Relaxed structures: SrMoO3

In SrMoO3, every Sr atom was replaced by Ca, Ba or Pb. Each began in the structure of SrMoO3, and the atoms and the lattice relaxed within its symmetry.

SrMoO3 (I4/mcm), unstable to distortion according to a learned potential, relaxed in PBEsol (VASP):
{"group": "I4/mcm", "cell": {"a": 5.592, "c": 7.909}, "sites": [["Mo", "4c", 0, 0, 0], ["O", "4a", 0, 0, 0.25], ["O", "8h", 0.2476, 0.2524, 0], ["Sr", "4b", 0, 0.5, 0.25]]}

SrMoO3 (I4/mcm), unstable to distortion according to a learned potential, relaxed in vdW-DF2 (VASP):
{"group": "I4/mcm", "cell": {"a": 5.757, "c": 8.143}, "sites": [["Mo", "4c", 0, 0, 0], ["O", "4a", 0, 0, 0.25], ["O", "8h", 0.2456, 0.2544, 0], ["Sr", "4b", 0, 0.5, 0.25]]}

SrMoO3 (I4/mcm), unstable to distortion according to a learned potential, relaxed in r2SCAN (VASP):
{"group": "I4/mcm", "cell": {"a": 5.624, "c": 7.955}, "sites": [["Mo", "4c", 0, 0, 0], ["O", "4a", 0, 0, 0.25], ["O", "8h", 0.2476, 0.2524, 0], ["Sr", "4b", 0, 0.5, 0.25]]}

CaMoO3 (I4/mcm), unstable to distortion according to a learned potential, relaxed in vdW-DF2 (VASP):
{"group": "I4/mcm", "cell": {"a": 5.6, "c": 8.092}, "sites": [["Ca", "4b", 0, 0.5, 0.25], ["Mo", "4c", 0, 0, 0], ["O", "4a", 0, 0, 0.25], ["O", "8h", 0.1883, 0.3117, 0]]}

CaMoO3 (I4/mcm), unstable to distortion according to a learned potential, relaxed in r2SCAN (VASP):
{"group": "I4/mcm", "cell": {"a": 5.481, "c": 7.926}, "sites": [["Ca", "4b", 0, 0.5, 0.25], ["Mo", "4c", 0, 0, 0], ["O", "4a", 0, 0, 0.25], ["O", "8h", 0.193, 0.307, 0]]}

BaMoO3 (Pm-3m), relaxed in PBEsol (VASP):
{"group": "Pm-3m", "cell": {"a": 4.011}, "sites": [["Ba", "1b", 0.5, 0.5, 0.5], ["Mo", "1a", 0, 0, 0], ["O", "3d", 0, 0, 0.5]]}

PbMoO3 (Pm-3m), unstable to distortion according to a learned potential, relaxed in PBEsol (VASP):
{"group": "Pm-3m", "cell": {"a": 3.975}, "sites": [["Mo", "1a", 0, 0, 0], ["O", "3d", 0, 0, 0.5], ["Pb", "1b", 0.5, 0.5, 0.5]]}

CaMoO3 (I4/mcm), held on the lattice of SrMoO3, relaxed in PBEsol (VASP):
{"group": "I4/mcm", "cell": {"a": 5.592, "c": 7.909}, "sites": [["Ca", "4b", 0, 0.5, 0.25], ["Mo", "4c", 0, 0, 0], ["O", "4a", 0, 0, 0.25], ["O", "8h", 0.2008, 0.2992, 0]]}

CaMoO3 (I4/mcm), held on the lattice of SrMoO3, relaxed in r2SCAN (VASP):
{"group": "I4/mcm", "cell": {"a": 5.624, "c": 7.955}, "sites": [["Ca", "4b", 0, 0.5, 0.25], ["Mo", "4c", 0, 0, 0], ["O", "4a", 0, 0, 0.25], ["O", "8h", 0.2003, 0.2997, 0]]}
